Monoclinic Cd2NiTa2O8 from first principles

The starting structure is that of Mg2FeTa2O8 (C2/c), with Fe replaced by Ni, and Mg replaced by Cd.

VASP relaxed the atoms and the lattice in PBE+U, with PBE PAW potentials (O, Ni_pv, Cd, Ta_pv), a 520 eV cutoff, Gaussian smearing of 0.05 eV, U = 6.2 eV on Ni d and 4×4×4 k-points along the computed cell's own vectors. r2SCAN was run once at that geometry, with no U, from the same starting spins. The spins are collinear and spin–orbit coupling is left out, so no moment has an orbital part. An atom's moment is the part within a sphere round it, so the atoms' moments needn't add up to the cell's. In a test, such moments on V to Ni lay typically 0.2 to 0.4 μB from measured ordered moments. In a test, a search of spin orders like the one below ended with antiparallel spins for three in four known antiferromagnets, and with parallel ones for seven in eight ferromagnets.

Computing times, on virtual CPUs of a shared Intel Xeon server
Method | k-points | Work | Runs | Total CPU time
PBE+U (VASP) | 4×4×4 | 1 cell of 26 atoms, relaxed | 3 | 3.4 h
r2SCAN (VASP) | 4×4×4 | 1 cell of 26 atoms, fixed geometry | 1 | 2.4 h
A total includes any relaxation, mostly from another method's geometry, and further runs for band edges, spin states, other properties or references, whose cells and meshes can differ.

The PBE+U formation energy is against the pure elements, each relaxed by the same method but with no U on Ni. It includes the fitted corrections of Wang et al. (2021) that the Materials Project uses: −0.687 eV for each O and −2.541 eV for each Ni. In a test on known compounds, such values lay typically 0.05 eV per atom from measured enthalpies, and over 0.18 in one case of ten. It doesn't show whether the crystal is stable against other compounds.

The crystal is monoclinic (C2/c). Its 26-atom cell in JSON:
{"lattice_angstrom": [[9.7515, -3.1115, 0.1571], [9.7515, 3.1115, 0.1571], [0.0501, 0.0, 5.3821]], "species": ["O", "O", "O", "O", "O", "O", "O", "O", "O", "O", "O", "O", "O", "O", "O", "O", "Ni", "Ni", "Cd", "Cd", "Cd", "Cd", "Ta", "Ta", "Ta", "Ta"], "fractional": [[0.4479, 0.6824, 0.9207], [0.3176, 0.5521, 0.5793], [0.5521, 0.3176, 0.0793], [0.6824, 0.4479, 0.4207], [0.1885, 0.9213, 0.4104], [0.0787, 0.8115, 0.0896], [0.8115, 0.0787, 0.5896], [0.9213, 0.1885, 0.9104], [0.5952, 0.7489, 0.5331], [0.2511, 0.4048, 0.9669], [0.0271, 0.342, 0.6506], [0.658, 0.9729, 0.8494], [0.9729, 0.658, 0.3494], [0.342, 0.0271, 0.1506], [0.7489, 0.5952, 0.0331], [0.4048, 0.2511, 0.4669], [0.868, 0.132, 0.25], [0.132, 0.868, 0.75], [0.6196, 0.9512, 0.2489], [0.0488, 0.3804, 0.2511], [0.3804, 0.0488, 0.7511], [0.9512, 0.6196, 0.7489], [0.4564, 0.7586, 0.2546], [0.2414, 0.5436, 0.2454], [0.5436, 0.2414, 0.7454], [0.7586, 0.4564, 0.7546]]}

Spin moments in μB, in the same order of atoms:
PBE+U: 0.02 0.02 0.02 0.02 0.04 0.04 0.04 0.04 0.00 0.00 0.00 0.00 0.00 0.00 0.00 0.00 1.81 1.81 0.00 0.00 0.00 0.00 0.02 0.02 0.02 0.02
r2SCAN: 0.03 0.03 0.03 0.03 0.07 0.07 0.07 0.07 0.01 0.01 0.00 0.00 0.00 0.00 0.01 0.01 1.71 1.71 0.00 0.00 0.00 0.00 0.02 0.02 0.02 0.02

Property | Method and value
Net spin moment of the 26-atom cell | PBE+U gives 4.00 μB, r2SCAN gives 4.00 μB
Formation energy | PBE+U gives −2.408 eV/atom
Volume | PBE+U gives 12.56 Å³ per atom

In PBE+U the state given has parallel spins, and a gap at the computed k-points. Its spins started with sizes of 3 μB on Ni. The crystal was first relaxed from a start with parallel spins, and one other pattern of signs was then tried at that geometry. The first state is the one given. The other had antiparallel spins that cancel, and lay 1 meV per atom of Ni above it. So small a difference leaves the true order open. The relaxation kept the symmetry of the atoms and their starting spins. Any distortions of under 0.02 Å were then averaged out.